Monoclinic K2Hf2O5 from first principles

K2Hf2O5 was built from K2Ti2O5 (C2/m) by replacing Ti by Hf.

Method
VASP relaxed the cell in r2SCAN, with PBE PAW potentials (O, K_sv, Hf_pv), a 520 eV cutoff, Gaussian smearing of 0.02 eV. That geometry also served for the hybrid HSE06 (VASP). A copy was also relaxed with PBEsol (GPAW).

Computing times, on virtual CPUs of a shared Intel Xeon server
Method | k-points | One run
r2SCAN (VASP) | 7×7×4 | not given
PBEsol (GPAW) | 7×7×4 | 3.9 min on 6 CPUs
TPSS (VASP) | 7×7×4 | not given
SCAN+rVV10 (VASP) | 7×7×4 | not given
B3LYP (VASP) | 4×4×2 | not given
HSE06 (VASP) | 4×4×2 | not given
HSE06+BSE (VASP) | 6×6×4 | not given
One run is the wall time to compute the 9-atom cell from scratch, at fixed geometry with those k-points, plus any analysis of its bands, orbitals and charges, which differs between methods. The time of a method with +BSE in its name includes its semilocal bands and screening, but not the run whose gap it borrows.

A machine-learned potential finds that this structure, once disturbed, distorts and gains at least 8 meV per atom. Optical values are for the mean permittivity over polarisations, from direct transitions, broadened by 0.1 eV or more, and lack excitons, local fields and phonons. They have a k-mesh of their own (10×10×6), which can leave them a few per cent off. For HSE06 they come from the transitions of r2SCAN, all moved by the difference between the direct gaps, which can jump by a few tenths of an eV where that gap changes its k-point or its bands. The onset of absorption is not the band gap. In tests on known crystals, it was typically 23% too low in PBEsol and 8% too low in r2SCAN, but 9% too high with the hybrid HSE06. In tests on transparent crystals, the index at 589 nm was typically 11% too high in PBEsol and 6% too high in r2SCAN, and 3 or 4% off with the hybrid HSE06.

Structure
The crystal is monoclinic (C2/m). Its primitive cell in POSCAR format:
K2Hf2O5
1.0
6.1227 -1.9616 0.1049
6.1227 1.9616 0.1049
-1.0905 0 6.703
O K Hf
5 2 2
Direct
0 0 0
0.1305 0.1305 0.6284
0.8695 0.8695 0.3716
0.3199 0.3199 0.006
0.6801 0.6801 0.994
0.392 0.392 0.6295
0.608 0.608 0.3705
0.1464 0.1464 0.905
0.8536 0.8536 0.095

Stability
At 0 K, the machine-learned potential MACE-MPA-0 finds a vibration that is very soft or unstable.

Properties
Property | Method and value
Band gap (eV) | r2SCAN gives 4.22, HSE06 gives 5.17, PBEsol gives 3.62
Formation energy (eV/atom) | r2SCAN gives −3.106, PBEsol gives −2.798
Volume per atom (Å³) | r2SCAN gives 17.94, PBEsol gives 18.02
Onset of strong absorption (10 per μm), in eV | r2SCAN gives 5.90, HSE06 gives 6.82, PBEsol gives 5.29
Reflectance at 589 nm (%) | r2SCAN gives 8.0, HSE06 gives 7.1, PBEsol gives 8.7
Refractive index at 589 nm | r2SCAN gives 1.79, HSE06 gives 1.73, PBEsol gives 1.84

In r2SCAN the gap is direct; the valence edge is mainly O p; the conduction edge is mainly O s, K s and Hf s. Excitons were added by the Bethe-Salpeter equation (HSE06+BSE, in VASP), on r2SCAN bands moved rigidly to the gap of HSE06. In tests, such excitons' binding energies lay 10 to 90% above those of published calculations. The ions are held still. In a polar crystal their screening weakens the real binding, at times severalfold if it is well under 1 eV. The equation's k-mesh and limited bands can put its refractive index 5% off, or 10% near the absorption edge. HSE06's gap is often 1 to 3 eV too narrow in a wide-gap crystal, and about 1 eV in a thin film, which puts the excitons too low by as much, and an index up to 15% too high. In HSE06+BSE, the lowest direct exciton's binding energy is 0.78 eV, the lowest bright exciton's energy is 4.39 eV and the mean refractive index at 589 nm is 1.80. The binding energy counts from the smallest direct gap, and that exciton is bright.